Magnetic moments of Co2NiBi6O18 (P321)

The starting structure is that of CoBi2O6 (P321), with the Co on one of its sites replaced by Ni.

Method
VASP relaxed the atoms and the lattice in PBE+U, with PBE PAW potentials (O, Co, Ni_pv, Bi), a 520 eV cutoff, Gaussian smearing of 0.05 eV, U = 3.32 eV on Co d, U = 6.2 eV on Ni d and 3×3×5 k-points along the computed cell's own vectors. r2SCAN was run once at that geometry, with no U, from the same starting spins. The spins are collinear and spin–orbit coupling is left out, so no moment has an orbital part. An atom's moment is the part within a sphere round it, so the atoms' moments needn't add up to the cell's. In a test, such moments on V to Ni lay typically 0.2 to 0.4 μB from measured ordered moments. In a test, a search of spin orders like the one below ended with antiparallel spins for three in four known antiferromagnets, and with parallel ones for seven in eight ferromagnets.

Computing times, on virtual CPUs of a shared server
Method | k-points | Work | Runs | Total CPU time
PBE+U (VASP) | 3×3×5 | 1 cell of 27 atoms, relaxed | 6 | 15 h
r2SCAN (VASP) | 3×3×5 | 1 cell of 27 atoms, fixed geometry | 1 | 7.3 h
A total includes any relaxation, mostly from another method's geometry, and further runs for band edges, spin states, other properties or references, whose cells and meshes can differ.

In a metal, r2SCAN tends to overstate moments. The PBE+U formation energy is against the pure elements, each relaxed by the same method but with no U on Co or Ni. It includes the fitted corrections of Wang et al. (2021) that the Materials Project uses: −0.687 eV for each O, −1.638 eV for each Co and −2.541 eV for each Ni. In a test on known compounds, such values lay typically 0.05 eV per atom from measured enthalpies, and over 0.18 in one case of ten. It doesn't show whether the crystal is stable against other compounds.

Structure
The crystal is trigonal (P321). Its 27-atom cell in extended XYZ format, in Å:
27
Lattice="9.0318 0 0 -4.5159 7.8218 0 0 0 5.0159" pbc="T T T"
O -0.146 1.662 3.652
O 0.037 3.643 1.144
O -1.426 4.612 3.987
O 1.235 4.281 3.987
O -1.379 5.968 1.144
O -3.003 7.117 3.652
O 1.342 6.032 1.144
O 1.512 0.705 1.363
O 0.191 6.751 3.987
O 3.149 6.864 3.652
O 3.137 1.854 3.872
O 4.707 1.071 1.028
O 3.09 3.21 1.028
O 5.858 1.79 3.872
O 7.665 0.958 1.363
O 4.553 4.179 3.872
O 5.751 3.541 1.028
O 4.37 6.16 1.363
Co 0 5.215 0.043
Co 4.516 2.607 4.973
Ni 0 0 2.508
Bi -1.664 2.882 2.508
Bi 1.339 2.319 0
Bi -3.177 5.503 0
Bi 2.852 4.94 2.508
Bi 3.327 0 2.508
Bi 6.354 0 0

Spin moments in μB, in the same order of atoms:
PBE+U: 0.04 0.04 0.04 0.04 0.04 0.04 0.04 0.04 0.04 0.04 0.04 0.04 0.04 0.04 0.04 0.04 0.04 0.04 1.30 1.30 1.74 0.05 0.02 0.02 0.05 0.05 0.02
r2SCAN: 0.06 0.03 0.04 0.04 0.03 0.06 0.03 0.06 0.04 0.06 0.03 0.04 0.04 0.03 0.06 0.03 0.04 0.06 0.22 0.22 1.59 0.02 0.01 0.01 0.02 0.02 0.01

Results
Net spin moment of the 27-atom cell: PBE+U gives 5.47 μB, r2SCAN gives 2.96 μB
Formation energy: PBE+U gives −1.311 eV/atom
Volume: PBE+U gives 13.12 Å³ per atom

In PBE+U the state given has parallel spins, and no gap or one of under 0.1 eV. Its spins started with sizes of 4 μB on Co and 3 μB on Ni. The crystal was first relaxed from a start with parallel spins, and two other patterns of signs were then tried at that geometry. The first state is the one given. The nearest other had antiparallel spins that don't cancel, with a net moment of 1.98 μB for this cell, and lay 3 meV per atom of Co or Ni above it. So small a difference leaves the true order open. The relaxation kept the symmetry of the atoms and their starting spins. Any distortions of under 0.02 Å were then averaged out. r2SCAN reached another spin state than PBE+U did.